Relaxed structures: B4P3Sb

A uniaxial stress strained B4P3Sb along [1-100]. Positive strain is tensile. Indices refer to the conventional cell of the ordered crystal (P3m1). The atoms and the rest of the lattice relaxed, so that the only stress is the imposed one.

B4P3Sb (P3m1), relaxed in PBEsol+D3(BJ) (GPAW):
{"group": "P3m1", "cell": {"a": 3.278, "c": 10.934}, "sites": [["B", "1b", "1/3", "2/3", 0.5059], ["B", "1b", "1/3", "2/3", 0.981], ["B", "1c", "2/3", "1/3", 0.2725], ["B", "1c", "2/3", "1/3", 0.7443], ["P", "1b", "1/3", "2/3", 0.6857], ["P", "1c", "2/3", "1/3", 0.4473], ["P", "1c", "2/3", "1/3", 0.9247], ["Sb", "1b", "1/3", "2/3", 0.1867]]}

B4P3Sb (P3m1), relaxed in BEEF-vdW (VASP):
{"group": "P3m1", "cell": {"a": 3.333, "c": 11.101}, "sites": [["B", "1b", "1/3", "2/3", 0.506], ["B", "1b", "1/3", "2/3", 0.98], ["B", "1c", "2/3", "1/3", 0.2733], ["B", "1c", "2/3", "1/3", 0.744], ["P", "1b", "1/3", "2/3", 0.6853], ["P", "1c", "2/3", "1/3", 0.4473], ["P", "1c", "2/3", "1/3", 0.9241], ["Sb", "1b", "1/3", "2/3", 0.188]]}

B4P3Sb (P3m1), relaxed in HSE12s (our DFT code):
{"group": "P3m1", "cell": {"a": 3.307, "c": 10.999}, "sites": [["B", "1b", "1/3", "2/3", 0.5056], ["B", "1b", "1/3", "2/3", 0.9812], ["B", "1c", "2/3", "1/3", 0.2716], ["B", "1c", "2/3", "1/3", 0.7442], ["P", "1b", "1/3", "2/3", 0.6855], ["P", "1c", "2/3", "1/3", 0.4469], ["P", "1c", "2/3", "1/3", 0.9248], ["Sb", "1b", "1/3", "2/3", 0.1882]]}

B4P3Sb (P3m1), -0.5% uniaxial strain along [1-100], relaxed in r2SCAN (our DFT code):
{"group": "Cm", "cell": {"a": 5.724, "b": 3.323, "c": 11.059, "beta": 90.03}, "sites": [["B", "2a", 0.1667, 0.5, 0.2557], ["B", "2a", 0.1674, 0.5, 0.7278], ["B", "2a", 0.3328, 0, 0.0189], ["B", "2a", 0.3334, 0, 0.4943], ["P", "2a", 0.1664, 0.5, 0.0754], ["P", "2a", 0.167, 0.5, 0.5533], ["P", "2a", 0.3332, 0, 0.3147], ["Sb", "2a", 0.3333, 0, 0.8119]]}

B4P3Sb (P3m1), -0.5% uniaxial strain along [1-100], relaxed in PBEsol (our DFT code):
{"group": "Cm", "cell": {"a": 5.697, "b": 3.313, "c": 11.008, "beta": 90.0}, "sites": [["B", "2a", 0.167, 0.5, 0.744], ["B", "2a", 0.167, 0.5, 0.2728], ["B", "2a", 0.333, 0, 0.506], ["B", "2a", 0.3333, 0, 0.9804], ["P", "2a", 0.1669, 0.5, 0.4476], ["P", "2a", 0.1672, 0.5, 0.9244], ["P", "2a", 0.3329, 0, 0.6858], ["Sb", "2a", 0.3327, 0, 0.187]]}

B4P3Sb (P3m1), -0.5% uniaxial strain along [1-100], relaxed in PBEsol+D3(BJ) (GPAW):
{"group": "Cm", "cell": {"a": 5.65, "b": 3.283, "c": 10.937, "beta": 90.04}, "sites": [["B", "2a", 0.1668, 0.5, 0.2558], ["B", "2a", 0.1675, 0.5, 0.7272], ["B", "2a", 0.3326, 0, 0.0193], ["B", "2a", 0.3334, 0, 0.4939], ["P", "2a", 0.1665, 0.5, 0.0755], ["P", "2a", 0.1673, 0.5, 0.5525], ["P", "2a", 0.3331, 0, 0.3143], ["Sb", "2a", 0.3329, 0, 0.8136]]}

B4P3Sb (P3m1), -0.5% uniaxial strain along [1-100], relaxed in BEEF-vdW (VASP):
{"group": "Cm", "cell": {"a": 5.744, "b": 3.336, "c": 11.104, "beta": 90.01}, "sites": [["B", "2a", 0.1668, 0.5, 0.744], ["B", "2a", 0.1669, 0.5, 0.2735], ["B", "2a", 0.3333, 0, 0.5061], ["B", "2a", 0.3334, 0, 0.98], ["P", "2a", 0.1668, 0.5, 0.4473], ["P", "2a", 0.1669, 0.5, 0.924], ["P", "2a", 0.3332, 0, 0.6853], ["Sb", "2a", 0.3328, 0, 0.1879]]}

B4P3Sb (P3m1), -0.5% uniaxial strain along [1-100], relaxed in HSE12s (our DFT code):
{"group": "Cm", "cell": {"a": 5.7, "b": 3.309, "c": 11.002, "beta": 90.02}, "sites": [["B", "2a", 0.1667, 0.5, 0.2558], ["B", "2a", 0.1672, 0.5, 0.7282], ["B", "2a", 0.3329, 0, 0.0188], ["B", "2a", 0.3333, 0, 0.4944], ["P", "2a", 0.1665, 0.5, 0.0752], ["P", "2a", 0.1669, 0.5, 0.5531], ["P", "2a", 0.3332, 0, 0.3145], ["Sb", "2a", 0.3332, 0, 0.8119]]}

B4P3Sb (P3m1), +0.5% uniaxial strain along [1-100], relaxed in r2SCAN (our DFT code):
{"group": "Cm", "cell": {"a": 5.782, "b": 3.319, "c": 11.053, "beta": 90.01}, "sites": [["B", "2a", 0.1665, 0.5, 0.0188], ["B", "2a", 0.1667, 0.5, 0.4944], ["B", "2a", 0.3334, 0, 0.2558], ["B", "2a", 0.3337, 0, 0.7282], ["P", "2a", 0.1665, 0.5, 0.3146], ["P", "2a", 0.3334, 0, 0.0752], ["P", "2a", 0.3335, 0, 0.5533], ["Sb", "2a", 0.1663, 0.5, 0.8117]]}

B4P3Sb (P3m1), +0.5% uniaxial strain along [1-100], relaxed in PBEsol (our DFT code):
{"group": "Cm", "cell": {"a": 5.755, "b": 3.302, "c": 11.003, "beta": 90.01}, "sites": [["B", "2a", 0.1665, 0.5, 0.0195], ["B", "2a", 0.1666, 0.5, 0.4941], ["B", "2a", 0.3335, 0, 0.256], ["B", "2a", 0.3338, 0, 0.7275], ["P", "2a", 0.1664, 0.5, 0.3142], ["P", "2a", 0.3335, 0, 0.0755], ["P", "2a", 0.3336, 0, 0.5525], ["Sb", "2a", 0.1661, 0.5, 0.8127]]}

B4P3Sb (P3m1), +0.5% uniaxial strain along [1-100], relaxed in PBEsol+D3(BJ) (GPAW):
{"group": "Cm", "cell": {"a": 5.706, "b": 3.276, "c": 10.926, "beta": 90.0}, "sites": [["B", "2a", 0.1665, 0.5, 0.4941], ["B", "2a", 0.1665, 0.5, 0.0192], ["B", "2a", 0.3335, 0, 0.2558], ["B", "2a", 0.3337, 0, 0.7277], ["P", "2a", 0.1665, 0.5, 0.3142], ["P", "2a", 0.3335, 0, 0.5525], ["P", "2a", 0.3336, 0, 0.0753], ["Sb", "2a", 0.1662, 0.5, 0.8132]]}

B4P3Sb (P3m1), +0.5% uniaxial strain along [1-100], relaxed in BEEF-vdW (VASP):
{"group": "Cm", "cell": {"a": 5.801, "b": 3.33, "c": 11.099, "beta": 90.0}, "sites": [["B", "2a", 0.1666, 0.5, 0.0199], ["B", "2a", 0.1667, 0.5, 0.494], ["B", "2a", 0.3334, 0, 0.2561], ["B", "2a", 0.3336, 0, 0.7268], ["P", "2a", 0.1666, 0.5, 0.3147], ["P", "2a", 0.3335, 0, 0.0759], ["P", "2a", 0.3335, 0, 0.5527], ["Sb", "2a", 0.1662, 0.5, 0.8119]]}

B4P3Sb (P3m1), +0.5% uniaxial strain along [1-100], relaxed in HSE12s (our DFT code):
{"group": "Cm", "cell": {"a": 5.757, "b": 3.305, "c": 10.996, "beta": 90.0}, "sites": [["B", "2a", 0.1665, 0.5, 0.0187], ["B", "2a", 0.1666, 0.5, 0.4945], ["B", "2a", 0.3334, 0, 0.2558], ["B", "2a", 0.3337, 0, 0.7285], ["P", "2a", 0.1666, 0.5, 0.3144], ["P", "2a", 0.3334, 0, 0.0751], ["P", "2a", 0.3335, 0, 0.5532], ["Sb", "2a", 0.1663, 0.5, 0.8117]]}

B4P3Sb (P3m1), +1% uniaxial strain along [1-100], relaxed in r2SCAN (our DFT code):
{"group": "Cm", "cell": {"a": 5.81, "b": 3.316, "c": 11.05, "beta": 90.01}, "sites": [["B", "2a", 0.1664, 0.5, 0.0188], ["B", "2a", 0.1667, 0.5, 0.4944], ["B", "2a", 0.3334, 0, 0.2558], ["B", "2a", 0.334, 0, 0.7283], ["P", "2a", 0.1664, 0.5, 0.3146], ["P", "2a", 0.3335, 0, 0.0752], ["P", "2a", 0.3338, 0, 0.5533], ["Sb", "2a", 0.1658, 0.5, 0.8116]]}

B4P3Sb (P3m1), +1% uniaxial strain along [1-100], relaxed in PBEsol (our DFT code):
{"group": "Cm", "cell": {"a": 5.783, "b": 3.297, "c": 11.0, "beta": 90.03}, "sites": [["B", "2a", 0.1661, 0.5, 0.0196], ["B", "2a", 0.1668, 0.5, 0.4941], ["B", "2a", 0.3336, 0, 0.256], ["B", "2a", 0.3342, 0, 0.7276], ["P", "2a", 0.1663, 0.5, 0.3141], ["P", "2a", 0.3335, 0, 0.0754], ["P", "2a", 0.3342, 0, 0.5524], ["Sb", "2a", 0.1653, 0.5, 0.8126]]}

B4P3Sb (P3m1), +1% uniaxial strain along [1-100], relaxed in PBEsol+D3(BJ) (GPAW):
{"group": "Cm", "cell": {"a": 5.735, "b": 3.272, "c": 10.92, "beta": 90.02}, "sites": [["B", "2a", 0.1662, 0.5, 0.0194], ["B", "2a", 0.1666, 0.5, 0.4942], ["B", "2a", 0.3337, 0, 0.2559], ["B", "2a", 0.3342, 0, 0.7278], ["P", "2a", 0.1663, 0.5, 0.314], ["P", "2a", 0.3336, 0, 0.0752], ["P", "2a", 0.3341, 0, 0.5524], ["Sb", "2a", 0.1654, 0.5, 0.8131]]}

B4P3Sb (P3m1), +1% uniaxial strain along [1-100], relaxed in BEEF-vdW (VASP):
{"group": "Cm", "cell": {"a": 5.83, "b": 3.328, "c": 11.095, "beta": 90.02}, "sites": [["B", "2a", 0.1663, 0.5, 0.0199], ["B", "2a", 0.1667, 0.5, 0.4941], ["B", "2a", 0.3334, 0, 0.2561], ["B", "2a", 0.3341, 0, 0.727], ["P", "2a", 0.1664, 0.5, 0.3146], ["P", "2a", 0.3334, 0, 0.0758], ["P", "2a", 0.3338, 0, 0.5527], ["Sb", "2a", 0.1658, 0.5, 0.8118]]}

B4P3Sb (P3m1), +1% uniaxial strain along [1-100], relaxed in HSE12s (our DFT code):
{"group": "Cm", "cell": {"a": 5.786, "b": 3.303, "c": 10.993, "beta": 90.01}, "sites": [["B", "2a", 0.1664, 0.5, 0.0187], ["B", "2a", 0.1666, 0.5, 0.4945], ["B", "2a", 0.3335, 0, 0.2558], ["B", "2a", 0.3341, 0, 0.7287], ["P", "2a", 0.1664, 0.5, 0.3144], ["P", "2a", 0.3335, 0, 0.075], ["P", "2a", 0.3337, 0, 0.5532], ["Sb", "2a", 0.1659, 0.5, 0.8116]]}

B4P3Sb (P3m1), +1% uniaxial strain along [1-100], relaxed in LDA (CP2K):
{"group": "Cm", "cell": {"a": 5.753, "b": 3.281, "c": 10.929, "beta": 90.02}, "sites": [["B", "2a", 0.1663, 0.5, 0.019], ["B", "2a", 0.1666, 0.5, 0.4944], ["B", "2a", 0.3336, 0, 0.2558], ["B", "2a", 0.3341, 0, 0.7286], ["P", "2a", 0.1664, 0.5, 0.3143], ["P", "2a", 0.3336, 0, 0.0752], ["P", "2a", 0.3339, 0, 0.5529], ["Sb", "2a", 0.1656, 0.5, 0.8119]]}

B4P3Sb (P3m1), +1% uniaxial strain along [1-100], other dimensions held, relaxed in r2SCAN (our DFT code):
{"group": "Cm", "cell": {"a": 5.81, "b": 3.321, "c": 11.055, "beta": 90.0}, "sites": [["B", "2a", 0.1664, 0.5, 0.0188], ["B", "2a", 0.1667, 0.5, 0.4944], ["B", "2a", 0.3334, 0, 0.2558], ["B", "2a", 0.3339, 0, 0.7284], ["P", "2a", 0.1665, 0.5, 0.3146], ["P", "2a", 0.3334, 0, 0.0752], ["P", "2a", 0.3336, 0, 0.5533], ["Sb", "2a", 0.166, 0.5, 0.8116]]}

B4P3Sb (P3m1), +1% uniaxial strain along [1-100], other dimensions held, relaxed in PBEsol (our DFT code):
{"group": "Cm", "cell": {"a": 5.783, "b": 3.306, "c": 11.006, "beta": 90.0}, "sites": [["B", "2a", 0.1663, 0.5, 0.0195], ["B", "2a", 0.1666, 0.5, 0.4942], ["B", "2a", 0.3336, 0, 0.256], ["B", "2a", 0.334, 0, 0.7278], ["P", "2a", 0.1664, 0.5, 0.3142], ["P", "2a", 0.3336, 0, 0.0754], ["P", "2a", 0.3338, 0, 0.5525], ["Sb", "2a", 0.1657, 0.5, 0.8125]]}

B4P3Sb (P3m1), +1% uniaxial strain along [1-100], other dimensions held, relaxed in PBEsol+D3(BJ) (GPAW):
{"group": "Cm", "cell": {"a": 5.735, "b": 3.278, "c": 10.935, "beta": 90.0}, "sites": [["B", "2a", 0.1663, 0.5, 0.0193], ["B", "2a", 0.1666, 0.5, 0.4942], ["B", "2a", 0.3336, 0, 0.2559], ["B", "2a", 0.334, 0, 0.7278], ["P", "2a", 0.1663, 0.5, 0.3141], ["P", "2a", 0.3336, 0, 0.0752], ["P", "2a", 0.3339, 0, 0.5525], ["Sb", "2a", 0.1656, 0.5, 0.813]]}

B4P3Sb (P3m1), +1% uniaxial strain along [1-100], other dimensions held, relaxed in BEEF-vdW (VASP):
{"group": "Cm", "cell": {"a": 5.83, "b": 3.333, "c": 11.101, "beta": 90.0}, "sites": [["B", "2a", 0.1665, 0.5, 0.0199], ["B", "2a", 0.1667, 0.5, 0.4941], ["B", "2a", 0.3334, 0, 0.2561], ["B", "2a", 0.3339, 0, 0.727], ["P", "2a", 0.1665, 0.5, 0.3146], ["P", "2a", 0.3335, 0, 0.0758], ["P", "2a", 0.3336, 0, 0.5527], ["Sb", "2a", 0.166, 0.5, 0.8117]]}

B4P3Sb (P3m1), +1% uniaxial strain along [1-100], other dimensions held, relaxed in HSE12s (our DFT code):
{"group": "Cm", "cell": {"a": 5.786, "b": 3.307, "c": 10.999, "beta": 90.0}, "sites": [["B", "2a", 0.1664, 0.5, 0.0187], ["B", "2a", 0.1666, 0.5, 0.4945], ["B", "2a", 0.3335, 0, 0.2558], ["B", "2a", 0.334, 0, 0.7287], ["P", "2a", 0.1665, 0.5, 0.3144], ["P", "2a", 0.3334, 0, 0.075], ["P", "2a", 0.3336, 0, 0.5532], ["Sb", "2a", 0.166, 0.5, 0.8116]]}
